Relaxed structures: K2PtF6

One point defect at a time was put into K2PtF6: K vacancy; F interstitial; H interstitial. The perfect cell has 27 atoms. Its lattice was held, and the atoms relaxed.

K2PtF6 (P-3), relaxed in PBEsol (GPAW):
{"group": "P-3", "cell": {"a": 5.766, "c": 4.606}, "sites": [["F", "6g", 0.1634, 0.835, 0.2257], ["K", "2d", "1/3", "2/3", 0.7188], ["Pt", "1a", 0, 0, 0]]}

A neutral K vacancy in K2PtF6 (P-3), 27-atom cell, spin-polarized, relaxed in PBEsol (GPAW):
{"group": "R3", "cell": {"a": 9.987, "c": 13.819}, "sites": [["F", "9b", 0.0022, 0.4969, 0.2562], ["F", "9b", 0.0056, 0.1782, 0.4108], ["F", "9b", 0.0062, 0.4951, 0.5908], ["F", "9b", 0.1593, 0.4914, 0.7408], ["F", "9b", 0.1672, 0.4975, 0.4084], ["F", "9b", 0.1705, 0.3435, 0.2574], ["K", "3a", 0, 0, 0.5676], ["K", "3a", 0, 0, 0.9061], ["K", "9b", 0.0044, 0.6831, 0.0989], ["Pt", "9b", 0.0045, 0.3359, 0.3323]]}

A neutral F interstitial in K2PtF6 (P-3), 27-atom cell, spin-polarized, relaxed in PBEsol (GPAW):
28
Lattice="5.7661 0 4.6065 -2.8831 4.9936 4.6065 -2.8831 -4.9936 4.6065" pbc="T T T"
F 0.126 -1.672 3.266
F -1.352 0.707 3.641
F 1.432 0.705 3.746
Pt -2.866 -4.961 4.618
Pt 0.01 -0.29 4.596
F -1.395 -1.294 5.445
F 1.369 -1.262 5.575
F 4.334 -0.753 5.634
F 0.807 2.795 5.557
F -1.45 4.188 5.626
F -2.892 -3.385 5.737
K -2.706 1.718 5.845
K 3.01 1.676 5.941
K -0.06 -3.501 6.022
F -0.199 0.968 5.994
K 2.918 -1.73 7.794
K -2.84 -1.613 7.835
K 0.096 3.331 7.936
F 1.562 0.685 7.979
F 1.486 -4.069 8.225
F -4.31 0.842 8.203
F 2.941 3.395 8.164
F -0.031 -1.555 8.296
F -1.31 0.913 8.34
Pt 0.212 0.114 9.236
F 1.685 -0.718 10.179
F 0.47 1.787 10.153
F -1.047 -0.349 10.576

A neutral H interstitial in K2PtF6 (P-3), 27-atom cell, spin-polarized, relaxed in PBEsol (GPAW):
28
Lattice="5.7661 0 4.6065 -2.8831 4.9936 4.6065 -2.8831 -4.9936 4.6065" pbc="T T T"
H 0.565 -1.266 2.299
F 0.14 -1.836 3.029
F -1.422 0.862 3.597
F 1.443 0.91 3.667
Pt 0.002 0.017 4.667
Pt 5.698 0.071 4.668
F -3.009 -3.257 5.642
F -1.422 -0.978 5.594
F 1.41 -0.93 5.658
F 4.212 -0.679 5.659
K -2.819 1.279 5.832
F -0.108 1.857 5.816
F -1.627 4.303 5.911
K 0.001 -3.281 6.016
K 2.737 1.672 5.975
K 2.881 -1.645 7.899
K -2.909 -1.762 8.032
F 1.508 -4.159 8.103
K 0.117 3.229 8.067
F 1.415 0.722 8.228
F -0.066 -1.674 8.26
F -4.329 0.821 8.308
F -1.442 0.785 8.253
F 2.882 3.369 8.325
Pt -0.03 -0.035 9.292
F 1.366 -0.875 10.35
F -1.466 -0.792 10.349
F 0.037 1.616 10.315
